Trigonal HfNbW2C3 from first principles

The starting structure is that of Nb4C3 (R-3m), with 1/2 of the Nb replaced by W and 1/4 of the Nb replaced by Hf in one ordered arrangement.

How was it computed?
The geometry is from PBE (420 eV cutoff) under symmetry constraints. Values from the machine-learned potential PET-OMat-S follow a separate relaxation.

Computing times, on virtual CPUs of a shared Intel Xeon (Granite Rapids) server
Method | k-points | One run
PBE | 13×13×13 | 1.8 min on 4 CPUs
r2SCAN | 13×13×13 | 4.4 min on 1 CPU
PET-OMat-S | n/a | under 1 s on 1 CPU
One run is the wall time to compute the 7-atom cell from scratch, at fixed geometry with those k-points, plus any analysis of its bands, orbitals and charges, which differs between methods.

The density of states is a broadened average over interpolated bands, and can be 20% or more from the value at the Fermi level itself. The formation energy's elemental references include diamond-cubic C.

Where are the atoms?
data_HfNbW2C3
_symmetry_space_group_name_H-M 'R3m'
_symmetry_Int_Tables_number 160
_cell_length_a 3.141
_cell_length_b 3.141
_cell_length_c 30.319
_cell_angle_alpha 90
_cell_angle_beta 90
_cell_angle_gamma 120
loop_
_atom_site_label
_atom_site_fract_x
_atom_site_fract_y
_atom_site_fract_z
C1 0 0 0.7547
C2 0 0 0.9949
C3 0 0 0.2449
Nb1 0 0 0.1292
Hf1 0 0 0.3773
W1 0 0 0.6207
W2 0 0 0.8784

What does the calculation predict?
Property | PBE | PET-OMat-S
Formation energy (eV/atom) | −0.369 | −0.363
Volume per atom (Å³) | 12.34 | 12.38
Bulk modulus (GPa) | n/a | 264
Density of states at E_F (states/eV per atom) | 0.25 | n/a

It has no band gap in PBE, and the states at the Fermi level are mainly W d and Nb d.

What is known of its stability?
At 0 K, PET-OMat-S finds no imaginary vibration in a supercell of 28 atoms.